Orthorhombic SrYMg4Pt2 from first principles

This crystal was derived from SrCaMg4Pt2 (Amm2) by replacing Ca by Y.

Method
r2SCAN: meta-GGA DFT (our DFT code), gave the structure
HSE06: hybrid DFT (our DFT code), relaxed for itself
PBEsol: plane-wave DFT (our DFT code), relaxed for itself
MACE-MPA-0: machine-learned potential, relaxed for itself

Computing times, on virtual CPUs of a shared AMD EPYC server
Method | k-points | One run
r2SCAN (our DFT code) | 5×9×9 | 2.8 min on 1 CPU
r2SCAN (VASP) | 5×9×9 | not given
PBEsol (our DFT code) | 5×9×9 | 2.8 min on 1 CPU
r2SCAN+SOC (our DFT code) | 5×9×9 | 2.7 min on 2 CPUs
HSE03 (our DFT code) | 4×7×7 | 82 s on 6 CPUs
HSE06 (our DFT code) | 4×7×7 | 87 s on 6 CPUs
MACE-MPA-0 | n/a | under 1 s on 1 CPU
One run is the wall time to compute the 8-atom cell from scratch, at fixed geometry with those k-points, plus any analysis of its bands, orbitals and charges, which differs between methods.

HSE06 tends to make a metal's bands too wide and its moments too large, so a GGA is often nearer to measurement. The density of states is a broadened average over interpolated bands, and can be 20% or more from the value at the Fermi level itself.

Structure
The crystal is orthorhombic (Amm2). Its primitive cell in fractional coordinates:
a, b, c = 8.267, 5.692, 5.692 Å; α, β, γ = 43.47°, 90°, 90°
Mg 0.1963 0.2852 0.2852
Mg 0.8037 0.2852 0.2852
Mg 0.3115 0.6012 0.6012
Mg 0.6885 0.6012 0.6012
Y 0.5 0.8827 0.8827
Sr 0 0.0014 0.0014
Pt 0 0.7163 0.7163
Pt 0.5 0.1796 0.1796

Properties
Formation energy (eV/atom): r2SCAN gives −0.677, HSE06 gives −0.697, PBEsol gives −0.611, MACE-MPA-0 gives −0.649
Volume per atom (Å³): r2SCAN gives 23.03, HSE06 gives 23.16, PBEsol gives 22.50, MACE-MPA-0 gives 23.27
Bulk modulus (GPa): MACE-MPA-0 gives 54
Density of states at E_F (states/eV per atom): r2SCAN gives 0.55, HSE06 gives 0.45, PBEsol gives 0.57
Highest phonon at Γ (cm⁻¹): HSE06 gives 262, PBEsol gives 265, MACE-MPA-0 gives 247

It has no band gap in r2SCAN. It has none in HSE03 or HSE06 either. Local-orbital rev-vdW-DF2 in the program CP2K has no result, as it failed a test of convergence.

Stability
At 0 K, PBEsol finds no imaginary vibration at the zone centre.